Orthorhombic PdCoSn2 from first principles

This crystal was modelled from PdNiGe2 (Pmn21; itself made from NiGe by substitution) by replacing Ge by Sn, then replacing Ni by Co.

Method
VASP relaxed the cell in PBEsol, with PBE PAW potentials (Co, Pd, Sn_d), a 450 eV cutoff, Gaussian smearing of 0.1 eV. A copy was also relaxed with the machine-learned potential MACE-MPA-0.

Computing times, on virtual CPUs of a shared server
Method | k-points | One run
PBEsol (VASP) | 10×6×6 | 3.2 min on 2 CPUs
SCAN (VASP) | 10×6×6 | 5.9 min on 4 CPUs
MACE-MPA-0 | n/a | under 1 s on 1 CPU
One run is the wall time to compute the 8-atom cell from scratch, at fixed geometry with those k-points, plus any analysis of its bands, orbitals and charges, which differs between methods.

The cell's proportions changed by 29% as it relaxed. The density of states is a broadened average over interpolated bands, and can be 20% or more from the value at the Fermi level itself. The properties listed below are for a state with no moment on Co.

Structure
The crystal is orthorhombic (Pnnm). Its primitive cell in extended XYZ format, in Å:
8
Lattice="-3.9269 0 0 0 -5.3438 0 0 0 6.9222" pbc="T T T"
Co -1.963 -1.336 1.731
Co 0 -4.008 5.192
Sn -1.963 -5.263 6.35
Sn 0 -2.592 0.572
Sn -1.963 -2.752 4.033
Sn 0 -0.08 2.889
Pd 0 -1.336 5.192
Pd -1.963 -4.008 1.731

Properties
Property | PBEsol | MACE-MPA-0
Formation energy (eV/atom) | −0.282 | −0.222
Volume per atom (Å³) | 18.16 | 19.00
Bulk modulus (GPa) | n/a | 102
Density of states at E_F (states/eV per atom) | 0.55 | n/a

It has no band gap in PBEsol.

Stability
At 0 K, MACE-MPA-0 finds no imaginary vibration in a supercell of 64 atoms.